Relaxed structures: Ni2Ge

In Ni2Ge, every Ge atom was replaced by Si or Sn. Each began in the structure of Ni2Ge, and the atoms and the lattice relaxed within its symmetry.

Ni2Ge (Pmmn), relaxed in r2SCAN (our DFT code):
{"group": "Pmmn", "origin": 2, "cell": {"a": 2.842, "b": 3.816, "c": 6.5}, "sites": [["Ge", "2a", 0.25, 0.25, 0.2421], ["Ni", "2a", 0.25, 0.25, 0.8864], ["Ni", "2b", 0.25, 0.75, 0.4517]]}

Ni2Ge (Pmmn), relaxed in PBEsol (our DFT code):
{"group": "Pmmn", "origin": 2, "cell": {"a": 2.792, "b": 3.82, "c": 6.533}, "sites": [["Ge", "2a", 0.25, 0.25, 0.2422], ["Ni", "2a", 0.25, 0.25, 0.888], ["Ni", "2b", 0.25, 0.75, 0.4485]]}

Ni2Ge (Pmmn), relaxed in AM05 (VASP):
{"group": "Pmmn", "origin": 2, "cell": {"a": 2.771, "b": 3.83, "c": 6.554}, "sites": [["Ge", "2a", 0.25, 0.25, 0.2422], ["Ni", "2a", 0.25, 0.25, 0.8884], ["Ni", "2b", 0.25, 0.75, 0.4478]]}

Ni2Ge (Pmmn), relaxed in r2SCAN+rVV10 (our DFT code):
{"group": "Pmmn", "origin": 2, "cell": {"a": 2.815, "b": 3.81, "c": 6.497}, "sites": [["Ge", "2a", 0.25, 0.25, 0.242], ["Ni", "2a", 0.25, 0.25, 0.8868], ["Ni", "2b", 0.25, 0.75, 0.4508]]}

Ni2Si (Pmmn), relaxed in AM05 (VASP):
{"group": "Pmmn", "origin": 2, "cell": {"a": 2.662, "b": 3.754, "c": 6.406}, "sites": [["Ni", "2a", 0.25, 0.25, 0.8912], ["Ni", "2b", 0.25, 0.75, 0.4474], ["Si", "2a", 0.25, 0.25, 0.244]]}

Ni2Sn (Pmmn), unstable to distortion according to a learned potential, relaxed in PBEsol (our DFT code):
{"group": "Pmmn", "origin": 2, "cell": {"a": 2.972, "b": 4.048, "c": 6.912}, "sites": [["Ni", "2a", 0.25, 0.25, 0.8762], ["Ni", "2b", 0.25, 0.75, 0.4536], ["Sn", "2a", 0.25, 0.25, 0.2378]]}

Ni2Sn (Pmmn), unstable to distortion according to a learned potential, relaxed in AM05 (VASP):
{"group": "Pmmn", "origin": 2, "cell": {"a": 2.955, "b": 4.05, "c": 6.917}, "sites": [["Ni", "2a", 0.25, 0.25, 0.8776], ["Ni", "2b", 0.25, 0.75, 0.4526], ["Sn", "2a", 0.25, 0.25, 0.2383]]}

Ni2Si (Pmmn), held on the lattice of Ni2Ge, relaxed in r2SCAN (our DFT code):
{"group": "Pmmn", "origin": 2, "cell": {"a": 2.842, "b": 3.816, "c": 6.499}, "sites": [["Ni", "2a", 0.25, 0.25, 0.89], ["Ni", "2b", 0.25, 0.75, 0.4528], ["Si", "2a", 0.25, 0.25, 0.2454]]}

Ni2Si (Pmmn), held on the lattice of Ni2Ge, relaxed in PBEsol (our DFT code):
{"group": "Pmmn", "origin": 2, "cell": {"a": 2.793, "b": 3.82, "c": 6.533}, "sites": [["Ni", "2a", 0.25, 0.25, 0.8912], ["Ni", "2b", 0.25, 0.75, 0.4491], ["Si", "2a", 0.25, 0.25, 0.2453]]}

Ni2Si (Pmmn), held on the lattice of Ni2Ge, relaxed in AM05 (VASP):
{"group": "Pmmn", "origin": 2, "cell": {"a": 2.771, "b": 3.829, "c": 6.554}, "sites": [["Ni", "2a", 0.25, 0.25, 0.8912], ["Ni", "2b", 0.25, 0.75, 0.4489], ["Si", "2a", 0.25, 0.25, 0.2453]]}
